Relaxed structures: MoAl4

In MoAl4, a fraction x of the Mo atoms was replaced by Nb. Every composition used one cell of 15 atoms with 3 of these sites, and the atoms and the lattice relaxed.

MoAl4 (Cm), relaxed in r2SCAN (VASP):
{"group": "Cm", "cell": {"a": 5.236, "b": 17.694, "c": 5.191, "beta": 99.67}, "sites": [["Al", "2a", 0.013, 0.5, 0.1594], ["Al", "2a", 0.1576, 0, 0.5201], ["Al", "4b", 0.0353, 0.2508, 0.0802], ["Al", "4b", 0.1656, 0.4231, 0.699], ["Al", "4b", 0.1857, 0.1246, 0.8164], ["Al", "4b", 0.2085, 0.2664, 0.5884], ["Al", "4b", 0.3296, 0.3823, 0.2263], ["Mo", "2a", 0.0011, 0, 0.001], ["Mo", "4b", 0.3428, 0.137, 0.3392]]}

NbMo2Al12 (Cm), relaxed in PBEsol (GPAW):
{"group": "Cm", "cell": {"a": 5.266, "b": 17.826, "c": 5.223, "beta": 99.77}, "sites": [["Al", "2a", 0.0311, 0.5, 0.1714], ["Al", "2a", 0.1629, 0, 0.5292], ["Al", "4b", 0.0353, 0.2512, 0.0751], ["Al", "4b", 0.163, 0.4229, 0.7034], ["Al", "4b", 0.182, 0.1274, 0.8063], ["Al", "4b", 0.1973, 0.2663, 0.5851], ["Al", "4b", 0.3295, 0.3796, 0.2318], ["Mo", "4b", 0.3404, 0.1359, 0.3314], ["Nb", "2a", 0.0178, 0, 0.0125]]}

Nb2MoAl12 (Cm), relaxed in PBEsol (GPAW):
{"group": "Cm", "cell": {"a": 5.321, "b": 17.933, "c": 5.266, "beta": 99.87}, "sites": [["Al", "2a", 0.0175, 0.5, 0.1619], ["Al", "2a", 0.1551, 0, 0.5281], ["Al", "4b", 0.0346, 0.2509, 0.0768], ["Al", "4b", 0.1717, 0.424, 0.7026], ["Al", "4b", 0.1877, 0.1238, 0.8132], ["Al", "4b", 0.2091, 0.2666, 0.5854], ["Al", "4b", 0.3241, 0.3817, 0.2266], ["Mo", "2a", 0.0069, 0, 0.0098], ["Nb", "4b", 0.3365, 0.1353, 0.3352]]}

NbAl4 (Cm), relaxed in PBEsol (GPAW):
{"group": "Cm", "cell": {"a": 5.366, "b": 17.955, "c": 5.324, "beta": 100.78}, "sites": [["Al", "2a", 0.0387, 0.5, 0.1632], ["Al", "2a", 0.1651, 0, 0.5435], ["Al", "4b", 0.0319, 0.2513, 0.0659], ["Al", "4b", 0.1709, 0.423, 0.708], ["Al", "4b", 0.1881, 0.126, 0.8026], ["Al", "4b", 0.1887, 0.2642, 0.5781], ["Al", "4b", 0.325, 0.3784, 0.2428], ["Nb", "2a", 0.0255, 0, 0.0269], ["Nb", "4b", 0.3341, 0.1333, 0.3253]]}
